Relaxed structures: HfTa2Nb2C5

In HfTa2Nb2C5, one C atom in 15 (next to 3 Nb and 3 Ta) was replaced by B or N. All runs used one cell of 30 atoms, in which the atoms and the lattice relaxed.

B substituting for C (next to 3 Nb and 3 Ta) in HfTa2Nb2C5 (Cm), 1 in 15, relaxed in r2SCAN:
30
Lattice="-0.0001 5.5269 -0.0001 4.7863 2.7634 -0.0003 -1.5949 -0.9208 -13.0141" pbc="T T T"
Nb 0 1.843 -12.958
Nb 3.192 1.843 -12.97
Nb 1.595 4.605 -12.958
C -0.005 -0.003 -11.686
C 1.601 2.761 -11.686
C 3.191 5.533 -11.687
Nb 1.593 0.92 -10.428
Nb 0.005 3.684 -10.426
Nb 3.193 3.69 -10.426
C 0 1.843 -9.08
B 3.191 1.842 -9.103
C 1.596 4.605 -9.08
Ta 0.004 0.002 -7.795
Ta 1.589 2.765 -7.797
Ta 3.189 5.52 -7.797
C 1.599 0.923 -6.53
C -0.003 3.687 -6.53
C 3.191 3.681 -6.53
Ta 0.001 1.843 -5.258
Ta 1.597 4.606 -5.258
Ta 3.191 1.842 -5.247
C -0.002 -0.001 -3.978
C 1.597 2.762 -3.976
C 3.191 5.529 -3.977
Hf 1.596 0.921 -2.604
Hf 0.001 3.684 -2.604
Hf 3.19 3.686 -2.604
C 0 1.841 -1.256
C 3.192 1.843 -1.253
C 1.595 4.607 -1.256

B substituting for C (next to 3 Nb and 3 Ta) in HfTa2Nb2C5 (Cm), 1 in 15, relaxed in PBE:
30
Lattice="0 5.5375 -0.0001 4.7957 2.7688 -0.0001 -1.5983 -0.9228 -13.0416" pbc="T T T"
Nb 0 1.846 -12.986
Nb 3.197 1.846 -12.992
Nb 1.599 4.614 -12.986
C -0.007 -0.004 -11.711
C 1.605 2.765 -11.711
C 3.197 5.545 -11.711
Nb 1.589 0.918 -10.452
Nb 0.011 3.687 -10.451
Nb 3.198 3.704 -10.451
C 0 1.846 -9.107
B 3.197 1.846 -9.127
C 1.599 4.614 -9.107
Ta 0.009 0.005 -7.815
Ta 1.588 2.774 -7.816
Ta 3.196 5.525 -7.816
C 1.603 0.925 -6.546
C -0.004 3.694 -6.546
C 3.197 3.687 -6.546
Ta 0 1.847 -5.267
Ta 3.197 1.846 -5.26
Ta 1.6 4.614 -5.267
C -0.001 -0.001 -3.985
C 1.6 2.768 -3.984
C 3.197 5.539 -3.984
Hf 1.598 0.923 -2.606
Hf 0 3.691 -2.606
Hf 3.197 3.692 -2.606
C 0 1.845 -1.25
C 1.598 4.615 -1.25
C 3.198 1.846 -1.248

N substituting for C (next to 3 Nb and 3 Ta) in HfTa2Nb2C5 (Cm), 1 in 15, relaxed in r2SCAN:
30
Lattice="0 5.5154 0.0002 4.7765 2.7577 0.0003 -1.5929 -0.9196 -12.9815" pbc="T T T"
Nb -0.002 1.838 -12.941
Nb 3.183 1.838 -12.882
Nb 1.591 4.595 -12.941
C -0.003 -0.002 -11.638
C 1.594 2.756 -11.637
C 3.183 5.518 -11.637
Nb 1.532 0.885 -10.412
Nb 0.058 3.643 -10.411
Nb 3.184 3.744 -10.41
C 0 1.838 -9.064
C 1.591 4.597 -9.063
N 3.184 1.838 -9.017
Ta 0.044 0.026 -7.773
Ta 1.549 2.782 -7.774
Ta 3.184 5.466 -7.773
C 1.594 0.92 -6.532
C -0.002 3.678 -6.533
C 3.184 3.675 -6.532
Ta 3.184 1.838 -5.286
Ta 0.001 1.838 -5.239
Ta 1.592 4.597 -5.239
C 0.005 0.003 -3.97
C 1.587 2.76 -3.974
C 3.184 5.51 -3.973
Hf 1.591 0.919 -2.599
Hf -0.002 3.681 -2.599
Hf 3.187 3.673 -2.599
C 0 1.841 -1.246
C 3.182 1.837 -1.25
C 1.594 4.595 -1.246

N substituting for C (next to 3 Nb and 3 Ta) in HfTa2Nb2C5 (Cm), 1 in 15, relaxed in PBE:
30
Lattice="0.0002 5.5254 0.0001 4.7854 2.7628 0.0002 -1.5956 -0.9212 -13.0131" pbc="T T T"
Nb -0.001 1.841 -12.97
Nb 1.594 4.604 -12.97
Nb 3.19 1.842 -12.917
C -0.003 -0.002 -11.668
C 1.596 2.761 -11.667
C 3.19 5.527 -11.667
Nb 1.538 0.888 -10.432
Nb 0.055 3.652 -10.431
Nb 3.19 3.747 -10.431
C 0 1.841 -9.092
C 1.595 4.605 -9.092
N 3.19 1.842 -9.049
Ta 0.042 0.024 -7.801
Ta 1.555 2.786 -7.802
Ta 3.19 5.479 -7.801
C 1.598 0.922 -6.549
C -0.002 3.685 -6.549
C 3.19 3.681 -6.549
Ta 0.001 1.842 -5.251
Ta 3.19 1.842 -5.292
Ta 1.595 4.605 -5.251
C 0.003 0.002 -3.98
C 1.592 2.764 -3.983
C 3.19 5.522 -3.983
Hf 1.594 0.921 -2.602
Hf -0.002 3.687 -2.602
Hf 3.192 3.68 -2.602
C 0 1.844 -1.241
C 3.188 1.841 -1.244
C 1.597 4.604 -1.24
